Relaxed structures: TiPt3

In TiPt3, one Pt atom in 24 was replaced by Be or Y. All runs used one cell of 32 atoms, in which the atoms and the lattice relaxed.

Be substituting for Pt in TiPt3 (Pm-3m), 1 in 24, relaxed in r2SCAN:
{"group": "P4/mmm", "cell": {"a": 7.849, "c": 7.754}, "sites": [["Be", "1a", 0, 0, 0], ["Pt", "1b", 0, 0, 0.5], ["Pt", "1c", 0.5, 0.5, 0], ["Pt", "1d", 0.5, 0.5, 0.5], ["Pt", "2e", 0, 0.5, 0.5], ["Pt", "2f", 0, 0.5, 0], ["Pt", "8s", 0, 0.246, 0.2394], ["Pt", "8t", 0.2486, 0.5, 0.2514], ["Ti", "4j", 0.2525, 0.2525, 0], ["Ti", "4k", 0.2497, 0.2497, 0.5]]}

Be substituting for Pt in TiPt3 (Pm-3m), 1 in 24, relaxed in PBEsol:
{"group": "P4/mmm", "cell": {"a": 7.806, "c": 7.713}, "sites": [["Be", "1a", 0, 0, 0], ["Pt", "1b", 0, 0, 0.5], ["Pt", "1c", 0.5, 0.5, 0], ["Pt", "1d", 0.5, 0.5, 0.5], ["Pt", "2e", 0, 0.5, 0.5], ["Pt", "2f", 0, 0.5, 0], ["Pt", "8s", 0, 0.2463, 0.2403], ["Pt", "8t", 0.2487, 0.5, 0.2512], ["Ti", "4j", 0.2522, 0.2522, 0], ["Ti", "4k", 0.2494, 0.2494, 0.5]]}

Be substituting for Pt in TiPt3 (Pm-3m), 1 in 24, relaxed in r2SCAN+SOC:
{"group": "P4/mmm", "cell": {"a": 7.842, "c": 7.751}, "sites": [["Be", "1a", 0, 0, 0], ["Pt", "1b", 0, 0, 0.5], ["Pt", "1c", 0.5, 0.5, 0], ["Pt", "1d", 0.5, 0.5, 0.5], ["Pt", "2e", 0, 0.5, 0.5], ["Pt", "2f", 0, 0.5, 0], ["Pt", "8s", 0, 0.2461, 0.2398], ["Pt", "8t", 0.2487, 0.5, 0.2513], ["Ti", "4j", 0.2521, 0.2521, 0], ["Ti", "4k", 0.2495, 0.2495, 0.5]]}

Be substituting for Pt in TiPt3 (Pm-3m), 1 in 24, relaxed in HSE06:
{"group": "P4/mmm", "cell": {"a": 7.827, "c": 7.727}, "sites": [["Be", "1a", 0, 0, 0], ["Pt", "1b", 0, 0, 0.5], ["Pt", "1c", 0.5, 0.5, 0], ["Pt", "1d", 0.5, 0.5, 0.5], ["Pt", "2e", 0, 0.5, 0.5], ["Pt", "2f", 0, 0.5, 0], ["Pt", "8s", 0, 0.2461, 0.2391], ["Pt", "8t", 0.2485, 0.5, 0.2513], ["Ti", "4j", 0.2529, 0.2529, 0], ["Ti", "4k", 0.25, 0.25, 0.5]]}

Be substituting for Pt in TiPt3 (Pm-3m), 1 in 24, relaxed in HSE12s:
{"group": "P4/mmm", "cell": {"a": 7.816, "c": 7.709}, "sites": [["Be", "1a", 0, 0, 0], ["Pt", "1b", 0, 0, 0.5], ["Pt", "1c", 0.5, 0.5, 0], ["Pt", "1d", 0.5, 0.5, 0.5], ["Pt", "2e", 0, 0.5, 0.5], ["Pt", "2f", 0, 0.5, 0], ["Pt", "8s", 0, 0.246, 0.2388], ["Pt", "8t", 0.2485, 0.5, 0.2513], ["Ti", "4j", 0.2531, 0.2531, 0], ["Ti", "4k", 0.2501, 0.2501, 0.5]]}

Y substituting for Pt in TiPt3 (Pm-3m), 1 in 24, relaxed in r2SCAN:
{"group": "P4/mmm", "cell": {"a": 7.915, "c": 7.871}, "sites": [["Pt", "1b", 0, 0, 0.5], ["Pt", "1c", 0.5, 0.5, 0], ["Pt", "1d", 0.5, 0.5, 0.5], ["Pt", "2e", 0, 0.5, 0.5], ["Pt", "2f", 0, 0.5, 0], ["Pt", "8s", 0, 0.2555, 0.2508], ["Pt", "8t", 0.2498, 0.5, 0.2528], ["Ti", "4j", 0.2641, 0.2641, 0], ["Ti", "4k", 0.2471, 0.2471, 0.5], ["Y", "1a", 0, 0, 0]]}

Y substituting for Pt in TiPt3 (Pm-3m), 1 in 24, relaxed in PBEsol:
{"group": "P4/mmm", "cell": {"a": 7.858, "c": 7.84}, "sites": [["Pt", "1b", 0, 0, 0.5], ["Pt", "1c", 0.5, 0.5, 0], ["Pt", "1d", 0.5, 0.5, 0.5], ["Pt", "2e", 0, 0.5, 0.5], ["Pt", "2f", 0, 0.5, 0], ["Pt", "8s", 0, 0.2553, 0.2516], ["Pt", "8t", 0.2498, 0.5, 0.2524], ["Ti", "4j", 0.2625, 0.2625, 0], ["Ti", "4k", 0.2477, 0.2477, 0.5], ["Y", "1a", 0, 0, 0]]}

Y substituting for Pt in TiPt3 (Pm-3m), 1 in 24, relaxed in r2SCAN+SOC:
{"group": "P4/mmm", "cell": {"a": 7.908, "c": 7.868}, "sites": [["Pt", "1b", 0, 0, 0.5], ["Pt", "1c", 0.5, 0.5, 0], ["Pt", "1d", 0.5, 0.5, 0.5], ["Pt", "2e", 0, 0.5, 0.5], ["Pt", "2f", 0, 0.5, 0], ["Pt", "8s", 0, 0.2555, 0.2512], ["Pt", "8t", 0.2498, 0.5, 0.2527], ["Ti", "4j", 0.264, 0.264, 0], ["Ti", "4k", 0.2471, 0.2471, 0.5], ["Y", "1a", 0, 0, 0]]}

Y substituting for Pt in TiPt3 (Pm-3m), 1 in 24, relaxed in HSE06:
{"group": "P4/mmm", "cell": {"a": 7.907, "c": 7.821}, "sites": [["Pt", "1b", 0, 0, 0.5], ["Pt", "1c", 0.5, 0.5, 0], ["Pt", "1d", 0.5, 0.5, 0.5], ["Pt", "2e", 0, 0.5, 0.5], ["Pt", "2f", 0, 0.5, 0], ["Pt", "8s", 0, 0.2559, 0.2496], ["Pt", "8t", 0.2499, 0.5, 0.2521], ["Ti", "4j", 0.2648, 0.2648, 0], ["Ti", "4k", 0.2459, 0.2459, 0.5], ["Y", "1a", 0, 0, 0]]}

Y substituting for Pt in TiPt3 (Pm-3m), 1 in 24, relaxed in HSE12s:
{"group": "P4/mmm", "cell": {"a": 7.895, "c": 7.804}, "sites": [["Pt", "1b", 0, 0, 0.5], ["Pt", "1c", 0.5, 0.5, 0], ["Pt", "1d", 0.5, 0.5, 0.5], ["Pt", "2e", 0, 0.5, 0.5], ["Pt", "2f", 0, 0.5, 0], ["Pt", "8s", 0, 0.2559, 0.2494], ["Pt", "8t", 0.2499, 0.5, 0.2521], ["Ti", "4j", 0.2649, 0.2649, 0], ["Ti", "4k", 0.246, 0.246, 0.5], ["Y", "1a", 0, 0, 0]]}
